Relaxed structures: TaRh2

In TaRh2, a fraction x of the Rh atoms was replaced by Co. Every composition used one cell of 12 atoms with 8 of these sites, and the atoms and the lattice relaxed.

TaRh2 (P-1), relaxed in PBEsol:
{"group": "P-1", "cell": {"a": 3.923, "b": 4.73, "c": 5.434, "alpha": 76.52, "beta": 89.99, "gamma": 65.5}, "sites": [["Rh", "1a", 0, 0, 0], ["Rh", "1b", 0, 0, 0.5], ["Rh", "2i", 0.327, 0.3464, 0.6876], ["Ta", "2i", 0.352, 0.2962, 0.1971]]}

TaRh2 (P-1), relaxed in r2SCAN:
{"group": "P-1", "cell": {"a": 3.939, "b": 4.747, "c": 5.463, "alpha": 76.84, "beta": 89.99, "gamma": 65.49}, "sites": [["Rh", "1a", 0, 0, 0], ["Rh", "1b", 0, 0, 0.5], ["Rh", "2i", 0.3262, 0.3479, 0.6901], ["Ta", "2i", 0.3528, 0.2947, 0.1983]]}

TaRh2 (P-1), relaxed in HSE06:
{"group": "P-1", "cell": {"a": 3.925, "b": 4.734, "c": 5.442, "alpha": 102.96, "beta": 90.01, "gamma": 114.49}, "sites": [["Rh", "1a", 0, 0, 0], ["Rh", "1b", 0, 0, 0.5], ["Rh", "2i", 0.3264, 0.6529, 0.693], ["Ta", "2i", 0.3536, 0.7077, 0.2003]]}

Ta2CoRh3 (P-1), relaxed in PBEsol:
{"group": "P-1", "cell": {"a": 3.84, "b": 4.709, "c": 5.355, "alpha": 76.68, "beta": 89.99, "gamma": 65.94}, "sites": [["Co", "1a", 0, 0, 0], ["Rh", "1b", 0, 0, 0.5], ["Rh", "2i", 0.3274, 0.3455, 0.6906], ["Ta", "2i", 0.3564, 0.2875, 0.1872]]}

Ta2CoRh3 (started in P-1), relaxed in r2SCAN:
{"group": "C2/m", "cell": {"a": 8.636, "b": 3.856, "c": 5.382, "beta": 104.43}, "sites": [["Co", "2a", 0, 0, 0], ["Rh", "2c", 0, 0, 0.5], ["Rh", "4i", 0.1726, 0.5, 0.3055], ["Ta", "4i", 0.1434, 0.5, 0.811]]}

TaCoRh (C2/m), relaxed in PBEsol:
{"group": "C2/m", "cell": {"a": 8.178, "b": 3.859, "c": 5.313, "beta": 103.52}, "sites": [["Co", "4i", 0.1706, 0.5, 0.3103], ["Rh", "2a", 0, 0, 0], ["Rh", "2c", 0, 0, 0.5], ["Ta", "4i", 0.1561, 0.5, 0.7943]]}

TaCoRh (started in C2/m), relaxed in HSE06:
{"group": "P-1", "cell": {"a": 3.856, "b": 4.52, "c": 5.327, "alpha": 78.01, "beta": 90.0, "gamma": 64.78}, "sites": [["Co", "2i", 0.3312, 0.3376, 0.6955], ["Rh", "1a", 0, 0, 0], ["Rh", "1b", 0, 0, 0.5], ["Ta", "2i", 0.3447, 0.3102, 0.2073]]}

Ta4Co7Rh (P-1), relaxed in r2SCAN:
{"group": "P-1", "cell": {"a": 4.463, "b": 6.066, "c": 6.406, "alpha": 67.96, "beta": 85.43, "gamma": 73.17}, "sites": [["Co", "1d", 0.5, 0, 0], ["Co", "2i", 0.0995, 0.748, 0.0678], ["Co", "2i", 0.2496, 0.2498, 0.246], ["Co", "2i", 0.395, 0.7645, 0.4276], ["Rh", "1g", 0, 0.5, 0.5], ["Ta", "2i", 0.1832, 0.0171, 0.6778], ["Ta", "2i", 0.3298, 0.4684, 0.8303]]}

TaCo2 (P-1), spin-polarized, relaxed in PBEsol:
{"group": "P-1", "cell": {"a": 3.731, "b": 4.432, "c": 5.106, "alpha": 103.14, "beta": 90.02, "gamma": 114.89}, "sites": [["Co", "1a", 0, 0, 0], ["Co", "1b", 0, 0, 0.5], ["Co", "2i", 0.3252, 0.6504, 0.6789], ["Ta", "2i", 0.3542, 0.7082, 0.1995]]}
